Relaxed structures: VC

In VC, every V atom was replaced by Zr, Nb or Ta. Each began in the structure of VC, and the atoms and the lattice relaxed within its symmetry.

TaC (Fm-3m), held on the lattice of VC, relaxed in PBEsol (ABINIT):
{"group": "Fm-3m", "cell": {"a": 4.125}, "sites": [["C", "4b", 0, 0, 0.5], ["Ta", "4a", 0, 0, 0]]}
